Trigonal Hf2Ti3MoN6 from first principles

This crystal was derived from Hf2Ti3NbN6 (P-3m1; itself made from TiN by substitution) by replacing Nb by Mo.

Structure relaxed by r2SCAN in our DFT code. Also run on that structure: the hybrid HSE06 (our DFT code). Relaxed separately: PBEsol (our DFT code) and the machine-learned potential PET-MAD-S 1.6.

Computing times, on virtual CPUs of a shared Intel Xeon server
Method | k-points | One run
r2SCAN (our DFT code) | 11×11×2 | 64 s on 1 CPU
r2SCAN (VASP) | 11×11×2 | not given
PBEsol (our DFT code) | 11×11×2 | 27 s on 1 CPU
r2SCAN+rVV10 (our DFT code) | 11×11×2 | 54 s on 1 CPU
HSE06 (our DFT code) | 10×10×2 | 2.2 min on 4 CPUs
PET-MAD-S 1.6 | n/a | under 1 s on 1 CPU
PBEsol+DMFT (w2dynamics) | 12×12×2 | not given
One run is the wall time to compute the 12-atom cell from scratch, at fixed geometry with those k-points, plus any analysis of its bands, orbitals and charges, which differs between methods. DMFT's k-points and times are for primitive cells, which can have fewer atoms, and one run covers its bands and all the iterations of its loop.

A machine-learned potential finds that this structure, once disturbed, distorts and gains at least 9 meV per atom. HSE06 tends to make a metal's bands too wide and its moments too large, so a GGA is often nearer to measurement. The density of states is a broadened average over interpolated bands, and can be 20% or more from the value at the Fermi level itself.

Property | r2SCAN | HSE06 | PBEsol | PET-MAD-S 1.6
Formation energy (eV/atom) | −1.607 | n/a | −1.609 | −1.660
Volume per atom (Å³) | 10.31 | n/a | 10.11 | 10.32
Bulk modulus (GPa) | n/a | n/a | 295 | 243
Density of states within 0.4 eV of E_F (states/eV per atom) | 0.48 | 0.37 | 0.48 | n/a
Shear modulus (GPa) | n/a | n/a | 165 | 126
Debye temperature from elasticity (K) | n/a | n/a | 645 | 567
Highest phonon at Γ (cm⁻¹) | n/a | n/a | 570 | 570

It has no band gap in r2SCAN, and the states at the Fermi level are mainly Ti d and Mo d. It has none in HSE06 either. Dynamical mean-field theory (PBEsol+DMFT in w2dynamics; U = 3.7 eV and J = 0.53 eV on Mo d; U = 4.6 eV and J = 0.57 eV on Ti d; a static U of 6 eV on N p) describes the paramagnet at 600 K. Such results depend on U and J, and some true Mott insulators stay metals. The paramagnet is a Fermi liquid. It has a mass enhancement of 1.2 and no large unscreened d moment.

At 0 K, PBEsol finds no imaginary vibration at the zone centre, though PET-MAD-S 1.6 finds it unstable, with imaginary vibration in a supercell of 48 atoms (down to 193i cm⁻¹).

Trigonal, P-3m1 (No. 164), with a = 3.088 Å, c = 14.984 Å
N 2d (2/3, 1/3, 0.0812), 2c (0, 0, 0.2578), 2d (1/3, 2/3, 0.4156)
Ti 1a (0, 0, 0), 2d (2/3, 1/3, 0.3399)
Mo 1b (0, 0, 1/2)
Hf 2d (1/3, 2/3, 0.1687)